Relaxed structures: Ni2Si

Films of Ni2Si with (100) faces were cut to different thicknesses. Each has the bulk's composition, and bare surfaces. The in-plane lattice was held at the bulk's, and all atoms relaxed.

Ni2Si (P4/nmm), relaxed in r2SCAN:
{"group": "P4/nmm", "origin": 2, "cell": {"a": 3.403, "c": 5.82}, "sites": [["Ni", "2a", 0.25, 0.75, 0], ["Ni", "2c", 0.25, 0.25, 0.6404], ["Si", "2c", 0.25, 0.25, 0.2605]]}

Ni2Si (P4/nmm), relaxed in PBEsol:
{"group": "P4/nmm", "origin": 2, "cell": {"a": 3.392, "c": 5.821}, "sites": [["Ni", "2a", 0.25, 0.75, 0], ["Ni", "2c", 0.25, 0.25, 0.6414], ["Si", "2c", 0.25, 0.25, 0.2616]]}

Ni2Si (P4/nmm), relaxed in r2SCAN+rVV10:
{"group": "P4/nmm", "origin": 2, "cell": {"a": 3.393, "c": 5.81}, "sites": [["Ni", "2a", 0.25, 0.75, 0], ["Ni", "2c", 0.25, 0.25, 0.6406], ["Si", "2c", 0.25, 0.25, 0.2609]]}

The (100) surface of Ni2Si (P4/nmm), 5.1 Å film, relaxed in r2SCAN:
9
Lattice="3.4035 0 0 0 5.8201 0 0 0 16.3924" pbc="T T F"
Ni 1.702 0.044 6.458
Si 0 1.51 6.516
Ni 0 3.678 6.879
Ni 0 0.012 8.196
Ni 1.702 2.073 8.196
Si 1.702 4.347 8.196
Ni 0 3.678 9.513
Ni 1.702 0.044 9.934
Si 0 1.51 9.876

The (100) surface of Ni2Si (P4/nmm), 5.1 Å film, relaxed in PBEsol:
9
Lattice="3.3918 0 0 0 5.8207 0 0 0 16.3924" pbc="T T F"
Ni 1.696 0.032 6.457
Si 0 1.516 6.515
Ni 0 3.689 6.869
Ni 0 0.018 8.196
Ni 1.696 2.065 8.196
Si 1.696 4.34 8.196
Ni 0 3.689 9.523
Ni 1.696 0.032 9.935
Si 0 1.516 9.877

The (100) surface of Ni2Si (P4/nmm), 5.1 Å film, relaxed in r2SCAN+rVV10:
9
Lattice="3.3931 0 0 0 5.8102 0 0 0 16.3924" pbc="T T F"
Ni 1.697 0.037 6.457
Si 0 1.509 6.511
Ni 0 3.675 6.877
Ni 0 0.017 8.196
Ni 1.697 2.068 8.196
Si 1.697 4.339 8.196
Ni 0 3.675 9.516
Ni 1.697 0.037 9.936
Si 0 1.509 9.881

The (100) surface of Ni2Si (P4/nmm), 8.5 Å film, relaxed in r2SCAN:
15
Lattice="3.4035 0 0 0 5.8201 0 0 0 19.7847" pbc="T T F"
Ni 1.702 0.008 6.434
Si 0 1.488 6.48
Ni 0 3.655 6.935
Ni 0 0.031 8.177
Ni 1.702 2.079 8.183
Si 1.702 4.34 8.204
Ni 1.702 0.03 9.892
Si 0 1.543 9.892
Ni 0 3.761 9.892
Ni 0 0.031 11.608
Ni 1.702 2.079 11.602
Si 1.702 4.34 11.581
Ni 0 3.655 12.849
Si 0 1.488 13.305
Ni 1.702 0.008 13.351

The (100) surface of Ni2Si (P4/nmm), 8.5 Å film, relaxed in PBEsol:
15
Lattice="3.3918 0 0 0 5.8207 0 0 0 19.7847" pbc="T T F"
Ni 1.696 5.814 6.44
Si 0 1.49 6.483
Ni 0 3.661 6.937
Ni 0 0.034 8.18
Ni 1.696 2.075 8.183
Si 1.696 4.336 8.217
Ni 1.696 0.037 9.892
Si 0 1.553 9.892
Ni 0 3.771 9.892
Ni 0 0.034 11.605
Ni 1.696 2.075 11.602
Si 1.696 4.336 11.568
Ni 0 3.661 12.848
Si 0 1.49 13.302
Ni 1.696 5.814 13.345

The (100) surface of Ni2Si (P4/nmm), 8.5 Å film, relaxed in r2SCAN+rVV10:
15
Lattice="3.3931 0 0 0 5.8102 0 0 0 19.7847" pbc="T T F"
Ni 1.697 0 6.438
Si 0 1.486 6.478
Ni 0 3.651 6.938
Ni 0 0.034 8.179
Ni 1.697 2.074 8.187
Si 1.697 4.331 8.211
Ni 1.697 0.032 9.892
Si 0 1.545 9.892
Ni 0 3.759 9.892
Ni 0 0.034 11.606
Ni 1.697 2.074 11.597
Si 1.697 4.331 11.574
Ni 0 3.651 12.847
Ni 1.697 0 13.347
Si 0 1.486 13.307

The (100) surface of Ni2Si (P4/nmm), 11.9 Å film, relaxed in r2SCAN:
21
Lattice="3.4035 0 0 0 5.8201 0 0 0 23.1771" pbc="T T F"
Ni 1.702 5.81 6.435
Si 0 1.469 6.472
Ni 0 3.635 6.941
Ni 0 0.014 8.178
Ni 1.702 2.065 8.162
Si 1.702 4.325 8.205
Ni 1.702 0.029 9.886
Si 0 1.545 9.869
Ni 0 3.758 9.925
Ni 0 0.048 11.589
Ni 1.702 2.126 11.589
Si 1.702 4.343 11.589
Ni 1.702 0.029 13.291
Si 0 1.545 13.309
Ni 0 3.758 13.252
Ni 0 0.014 15
Ni 1.702 2.065 15.015
Si 1.702 4.325 14.972
Ni 0 3.635 16.236
Si 0 1.469 16.705
Ni 1.702 5.81 16.743

The (100) surface of Ni2Si (P4/nmm), 11.9 Å film, relaxed in PBEsol:
21
Lattice="3.3918 0 0 0 5.8207 0 0 0 23.1771" pbc="T T F"
Ni 1.696 5.788 6.446
Si 0 1.466 6.478
Ni 0 3.635 6.952
Ni 0 0.014 8.186
Ni 1.696 2.055 8.162
Si 1.696 4.316 8.228
Ni 1.696 0.039 9.891
Si 0 1.558 9.868
Ni 0 3.771 9.937
Ni 0 0.062 11.589
Ni 1.696 2.131 11.589
Si 1.696 4.35 11.589
Ni 0 3.771 13.24
Ni 1.696 0.039 13.286
Si 0 1.558 13.309
Si 1.696 4.316 14.949
Ni 0 0.014 14.991
Ni 1.696 2.055 15.015
Ni 0 3.635 16.225
Si 0 1.466 16.699
Ni 1.696 5.788 16.731

The (100) surface of Ni2Si (P4/nmm), 11.9 Å film, relaxed in r2SCAN+rVV10:
21
Lattice="3.3931 0 0 0 5.8102 0 0 0 23.1771" pbc="T T F"
Ni 1.697 5.79 6.443
Si 0 1.465 6.474
Ni 0 3.63 6.948
Ni 0 0.016 8.184
Ni 1.697 2.059 8.171
Si 1.697 4.315 8.217
Ni 1.697 0.031 9.89
Si 0 1.546 9.872
Ni 0 3.755 9.93
Ni 0 0.052 11.589
Ni 1.697 2.123 11.589
Si 1.697 4.337 11.589
Ni 0 3.755 13.247
Ni 1.697 0.031 13.287
Si 0 1.546 13.305
Ni 0 0.016 14.993
Ni 1.697 2.059 15.006
Si 1.697 4.315 14.96
Ni 0 3.63 16.229
Si 0 1.465 16.703
Ni 1.697 5.79 16.734

The (100) surface of Ni2Si (P4/nmm), 15.3 Å film, relaxed in r2SCAN:
27
Lattice="3.4035 0 0 0 5.8201 0 0 0 26.5695" pbc="T T F"
Ni 1.702 5.795 6.43
Si 0 1.456 6.468
Ni 0 3.621 6.943
Ni 0 0.003 8.174
Ni 1.702 2.051 8.153
Si 1.702 4.314 8.201
Ni 1.702 0.021 9.883
Si 0 1.536 9.861
Ni 0 3.751 9.924
Ni 0 0.04 11.588
Ni 1.702 2.125 11.574
Si 1.702 4.339 11.588
Ni 1.702 0.038 13.285
Si 0 1.554 13.285
Ni 0 3.762 13.285
Ni 0 0.04 14.982
Ni 1.702 2.125 14.996
Si 1.702 4.339 14.981
Ni 0 3.751 16.646
Ni 1.702 0.021 16.687
Si 0 1.536 16.709
Ni 0 0.003 18.396
Ni 1.702 2.051 18.417
Si 1.702 4.314 18.368
Ni 0 3.621 19.627
Si 0 1.456 20.102
Ni 1.702 5.795 20.14

The (100) surface of Ni2Si (P4/nmm), 15.3 Å film, relaxed in PBEsol:
27
Lattice="3.3918 0 0 0 5.8207 0 0 0 26.5695" pbc="T T F"
Ni 1.696 5.766 6.447
Si 0 1.445 6.478
Ni 0 3.614 6.961
Ni 1.696 2.035 8.155
Si 1.696 4.3 8.233
Ni 0 5.817 8.188
Ni 1.696 0.027 9.893
Si 0 1.547 9.862
Ni 0 3.761 9.945
Ni 0 0.055 11.593
Ni 1.696 2.132 11.573
Si 1.696 4.347 11.599
Ni 1.696 0.055 13.285
Si 0 1.575 13.285
Ni 0 3.783 13.285
Ni 0 0.055 14.977
Ni 1.696 2.132 14.997
Si 1.696 4.347 14.971
Ni 0 3.761 16.624
Ni 1.696 0.027 16.676
Si 0 1.547 16.707
Si 1.696 4.3 18.336
Ni 1.696 2.035 18.415
Ni 0 5.817 18.381
Ni 0 3.614 19.608
Si 0 1.445 20.091
Ni 1.696 5.766 20.123

The (100) surface of Ni2Si (P4/nmm), 15.3 Å film, relaxed in r2SCAN+rVV10:
27
Lattice="3.3931 0 0 0 5.8102 0 0 0 26.5695" pbc="T T F"
Ni 1.697 5.774 6.443
Si 0 1.45 6.474
Ni 0 3.614 6.955
Ni 0 0.004 8.186
Ni 1.697 2.044 8.166
Si 1.697 4.303 8.219
Ni 1.697 0.022 9.892
Si 0 1.538 9.868
Ni 0 3.748 9.935
Ni 0 0.044 11.592
Ni 1.697 2.123 11.578
Si 1.697 4.333 11.594
Ni 1.697 0.041 13.285
Si 0 1.557 13.285
Ni 0 3.76 13.285
Ni 0 0.044 14.977
Ni 1.697 2.123 14.991
Si 1.697 4.333 14.975
Ni 0 3.748 16.634
Ni 1.697 0.022 16.677
Si 0 1.538 16.701
Ni 0 0.004 18.384
Ni 1.697 2.044 18.404
Si 1.697 4.303 18.35
Ni 0 3.614 19.614
Si 0 1.45 20.095
Ni 1.697 5.774 20.127
